Relaxed structures: Hf2ZrSe5Te

In Hf2ZrSe5Te, every Hf atom was replaced by Ti, Mo or Sn. Each began in the structure of Hf2ZrSe5Te, and the atoms and the lattice relaxed within its symmetry.

Hf2ZrSe5Te (P3m1), relaxed in rev-vdW-DF2 (VASP):
{"group": "P3m1", "cell": {"a": 3.772, "c": 18.789}, "sites": [["Hf", "1a", 0, 0, 0.3226], ["Hf", "1a", 0, 0, 0.9986], ["Se", "1b", "1/3", "2/3", 0.0821], ["Se", "1b", "1/3", "2/3", 0.7569], ["Se", "1c", "2/3", "1/3", 0.2418], ["Se", "1c", "2/3", "1/3", 0.5871], ["Se", "1c", "2/3", "1/3", 0.9154], ["Te", "1b", "1/3", "2/3", 0.4233], ["Zr", "1a", 0, 0, 0.6722]]}

Ti2ZrSe5Te (P3m1), relaxed in rev-vdW-DF2 (VASP):
{"group": "P3m1", "cell": {"a": 3.639, "c": 18.489}, "sites": [["Se", "1b", "1/3", "2/3", 0.0828], ["Se", "1b", "1/3", "2/3", 0.7632], ["Se", "1c", "2/3", "1/3", 0.2404], ["Se", "1c", "2/3", "1/3", 0.584], ["Se", "1c", "2/3", "1/3", 0.9203], ["Te", "1b", "1/3", "2/3", 0.4171], ["Ti", "1a", 0, 0, 0.0013], ["Ti", "1a", 0, 0, 0.3172], ["Zr", "1a", 0, 0, 0.6737]]}

Mo2ZrSe5Te (P3m1), unstable to distortion according to a learned potential, relaxed in rev-vdW-DF2 (VASP):
{"group": "P3m1", "cell": {"a": 3.507, "c": 18.78}, "sites": [["Mo", "1a", 0, 0, 0.001], ["Mo", "1a", 0, 0, 0.3191], ["Se", "1b", "1/3", "2/3", 0.0862], ["Se", "1b", "1/3", "2/3", 0.7658], ["Se", "1c", "2/3", "1/3", 0.2355], ["Se", "1c", "2/3", "1/3", 0.5826], ["Se", "1c", "2/3", "1/3", 0.9157], ["Te", "1b", "1/3", "2/3", 0.4195], ["Zr", "1a", 0, 0, 0.6743]]}

Sn2ZrSe5Te (P3m1), relaxed in r2SCAN+rVV10 (VASP):
{"group": "P3m1", "cell": {"a": 3.853, "c": 19.033}, "sites": [["Se", "1b", "1/3", "2/3", 0.0808], ["Se", "1b", "1/3", "2/3", 0.7549], ["Se", "1c", "2/3", "1/3", 0.2401], ["Se", "1c", "2/3", "1/3", 0.5926], ["Se", "1c", "2/3", "1/3", 0.9156], ["Sn", "1a", 0, 0, 0.3227], ["Sn", "1a", 0, 0, 0.9982], ["Te", "1b", "1/3", "2/3", 0.4211], ["Zr", "1a", 0, 0, 0.674]]}

Sn2ZrSe5Te (P3m1), relaxed in rev-vdW-DF2 (VASP):
{"group": "P3m1", "cell": {"a": 3.855, "c": 18.817}, "sites": [["Se", "1b", "1/3", "2/3", 0.0843], ["Se", "1b", "1/3", "2/3", 0.7568], ["Se", "1c", "2/3", "1/3", 0.2361], ["Se", "1c", "2/3", "1/3", 0.5912], ["Se", "1c", "2/3", "1/3", 0.9136], ["Sn", "1a", 0, 0, 0.3213], ["Sn", "1a", 0, 0, 0.9987], ["Te", "1b", "1/3", "2/3", 0.4237], ["Zr", "1a", 0, 0, 0.6743]]}

Mo2ZrSe5Te (P3m1), held on the lattice of Hf2ZrSe5Te, relaxed in r2SCAN+rVV10 (VASP):
{"group": "P3m1", "cell": {"a": 3.795, "c": 18.932}, "sites": [["Mo", "1a", 0, 0, 0.0046], ["Mo", "1a", 0, 0, 0.3133], ["Se", "1b", "1/3", "2/3", 0.0815], ["Se", "1b", "1/3", "2/3", 0.7587], ["Se", "1c", "2/3", "1/3", 0.2398], ["Se", "1c", "2/3", "1/3", 0.592], ["Se", "1c", "2/3", "1/3", 0.9282], ["Te", "1b", "1/3", "2/3", 0.4062], ["Zr", "1a", 0, 0, 0.6756]]}

Mo2ZrSe5Te (P3m1), held on the lattice of Hf2ZrSe5Te, relaxed in rev-vdW-DF2 (VASP):
{"group": "P3m1", "cell": {"a": 3.772, "c": 18.788}, "sites": [["Mo", "1a", 0, 0, 0.0045], ["Mo", "1a", 0, 0, 0.3148], ["Se", "1b", "1/3", "2/3", 0.0833], ["Se", "1b", "1/3", "2/3", 0.7596], ["Se", "1c", "2/3", "1/3", 0.239], ["Se", "1c", "2/3", "1/3", 0.5888], ["Se", "1c", "2/3", "1/3", 0.9262], ["Te", "1b", "1/3", "2/3", 0.4095], ["Zr", "1a", 0, 0, 0.6744]]}
